Relaxed structures: K4HgP2

In K4HgP2, every Hg atom was replaced by Be, Zn, Cd or Pb. Each began in the structure of K4HgP2, and the atoms and the lattice relaxed within its symmetry.

K4PbP2 (R-3m), held on the lattice of K4HgP2, relaxed in PBEsol (VASP):
{"group": "R-3m", "cell": {"a": 5.61, "c": 26.897}, "sites": [["K", "6c", 0, 0, 0.2134], ["K", "6c", 0, 0, 0.3997], ["P", "6c", 0, 0, 0.096], ["Pb", "3a", 0, 0, 0]]}
